Relaxed structures: CaSrF4

In CaSrF4, one Ca atom in 4 was replaced by La or Lu. All runs used one cell of 24 atoms, in which the atoms and the lattice relaxed.

La substituting for Ca in CaSrF4 (R-3m), 1 in 4, spin-polarized, relaxed in PBEsol (VASP):
{"group": "R-3m", "cell": {"a": 8.035, "c": 19.69}, "sites": [["Ca", "9e", 0, 0.5, 0], ["F", "6c", 0, 0, 0.1233], ["F", "6c", 0, 0, 0.3691], ["F", "18h", 0.0008, 0.5004, 0.3714], ["F", "18h", 0.0027, 0.5014, 0.8804], ["La", "3a", 0, 0, 0], ["Sr", "3b", 0, 0, 0.5], ["Sr", "9d", 0, 0.5, 0.5]]}

Lu substituting for Ca in CaSrF4 (R-3m), 1 in 4, spin-polarized, relaxed in PBEsol (VASP):
{"group": "R-3m", "cell": {"a": 7.967, "c": 19.519}, "sites": [["Ca", "9e", 0, 0.5, 0], ["F", "6c", 0, 0, 0.1154], ["F", "6c", 0, 0, 0.3676], ["F", "18h", 0.0013, 0.5006, 0.8806], ["F", "18h", 0.0185, 0.5092, 0.6303], ["Lu", "3a", 0, 0, 0], ["Sr", "3b", 0, 0, 0.5], ["Sr", "9d", 0, 0.5, 0.5]]}
